Crystal record: Sr4MgO5 (I4/m)

Sr4MgO5 was built from Sr4CaO5 (I4/m) by replacing Ca by Mg.

VASP relaxed the cell in PBEsol, with PBE PAW potentials (O, Mg, Sr_sv), a 520 eV cutoff, Gaussian smearing of 0.02 eV. That geometry also served for the hybrid HSE06 (Quantum ESPRESSO). A copy was also relaxed with the machine-learned potential MACE-MPA-0.

Computing times, on virtual CPUs of a shared AMD EPYC server
Method | k-points | One run
PBEsol (VASP) | 6×6×6 | not given
MVS (VASP) | 6×6×6 | not given
HSE06 (Quantum ESPRESSO) | 3×3×3 | 8.4 min on 16 CPUs
B1WC (VASP) | 3×3×3 | not given
MACE-MPA-0 | n/a | under 1 s on 1 CPU
One run is the wall time to compute the 10-atom cell from scratch, at fixed geometry with those k-points, plus any analysis of its bands, orbitals and charges, which differs between methods. Semilocal runs correct the energies, forces and stresses of B1WC (VASP) for a coarse k-mesh, and a single run's time leaves them out.

A machine-learned potential finds that this structure, once disturbed, distorts and gains at least 13 meV per atom.

The crystal is tetragonal (I4/m). Its primitive cell in JSON:
{"lattice_angstrom": [[-3.9214, 3.9214, 2.5208], [3.9214, -3.9214, 2.5208], [3.9214, 3.9214, -2.5208]], "species": ["O", "O", "O", "O", "O", "Mg", "Sr", "Sr", "Sr", "Sr"], "fractional": [[0.5, 0.5, 0.0], [0.0893, 0.7253, 0.8146], [0.9107, 0.2747, 0.1854], [0.2747, 0.0893, 0.364], [0.7253, 0.9107, 0.636], [0.0, 0.0, 0.0], [0.2049, 0.3989, 0.6037], [0.7951, 0.6011, 0.3963], [0.6011, 0.2049, 0.806], [0.3989, 0.7951, 0.194]]}

At 0 K, MACE-MPA-0 finds it unstable, with imaginary vibration at the zone centre (down to 211i cm⁻¹).

Band gap (eV): PBEsol gives 3.45, HSE06 gives 5.04
Formation energy (eV/atom): PBEsol gives −2.703, MACE-MPA-0 gives −2.723
Volume per atom (Å³): PBEsol gives 15.51, MACE-MPA-0 gives 16.13
Bulk modulus (GPa): PBEsol gives 98, MACE-MPA-0 gives 86

In PBEsol the gap is nearly direct; the valence edge is mainly O p; the conduction edge is mainly Sr d.